Crystal record: CaIrAl4Si2 (P4/mmm)

The starting structure is a calculated one, made by putting other elements into a structure from the Materials Project or the Crystallography Open Database and relaxing it with the learned potential PET-OMat.

VASP relaxed the cell in r2SCAN, with PBE PAW potentials (Al, Si, Ca_sv, Ir), a 500 eV cutoff, Gaussian smearing of 0.1 eV. A copy was also relaxed with PBEsol (VASP) and the machine-learned potential PET-MAD-S 1.6.

Computing times, on virtual CPUs of a shared Intel Xeon server
Method | k-points | One run
r2SCAN (VASP) | 10×10×5 | not given
r2SCAN (GPAW) | 10×10×5 | 3.9 min on 4 CPUs
PBEsol (VASP) | 10×10×5 | not given
LAK (VASP) | 10×10×5 | not given
HSE06 (VASP) | 8×8×4 | not given
PET-MAD-S 1.6 | n/a | under 1 s on 1 CPU
One run is the wall time to compute the 8-atom cell from scratch, at fixed geometry with those k-points, plus any analysis of its bands, orbitals and charges, which differs between methods. HSE06 (VASP) takes its exact exchange from every second k-point along each axis.

The density of states is a broadened average over interpolated bands, and can be 20% or more from the value at the Fermi level itself.

Property | Method and value
Formation energy (eV/atom) | r2SCAN gives −0.607, PBEsol gives −0.549, PET-MAD-S 1.6 gives −0.636
Volume per atom (Å³) | r2SCAN gives 17.94, PBEsol gives 17.82, PET-MAD-S 1.6 gives 17.89
Bulk modulus (GPa) | PET-MAD-S 1.6 gives 95
Density of states at E_F (states/eV per atom) | r2SCAN gives 0.18, PBEsol gives 0.20

It has no band gap in r2SCAN. It has none in HSE06 either. Local-orbital BLYP in the program SIESTA disagrees on the volume per atom, giving 19.25 Å³.

At 0 K, PET-MAD-S 1.6 finds no imaginary vibration in a supercell of 32 atoms.

The crystal is tetragonal (P4/mmm). Its primitive cell in JSON:
{"lattice_angstrom": [[4.1383, 0.0, 0.0], [0.0, 4.1383, 0.0], [0.0, 0.0, 8.3826]], "species": ["Al", "Al", "Al", "Al", "Si", "Si", "Ca", "Ir"], "fractional": [[0.0, 0.5, 0.3322], [0.0, 0.5, 0.6678], [0.5, 0.0, 0.3322], [0.5, 0.0, 0.6678], [0.5, 0.5, 0.141], [0.5, 0.5, 0.859], [0.0, 0.0, 0.0], [0.0, 0.0, 0.5]]}